Relaxed structures: Si2GeO6

Biaxial strain was applied to Si2GeO6 in the (001) plane. Positive strain is tensile. Indices refer to the conventional cell of the ordered crystal (C222). On the hexagonal axes of the simpler crystal in which Ge and Si aren't told apart, (001) is of the type {0001}. The atoms and the rest of the lattice relaxed, so that the only stress is the imposed one.

Si2GeO6 (C222), -2.4% biaxial strain in the (001) plane, other dimensions held, relaxed in PBEsol (VASP):
{"group": "C222", "cell": {"a": 5.019, "b": 8.83, "c": 5.67}, "sites": [["Ge", "2b", 0, 0.5, 0], ["O", "4h", 0, 0.2148, 0.5], ["O", "8l", 0.2161, 0.3984, 0.1732], ["Si", "4k", 0.25, 0.25, 0.3346]]}
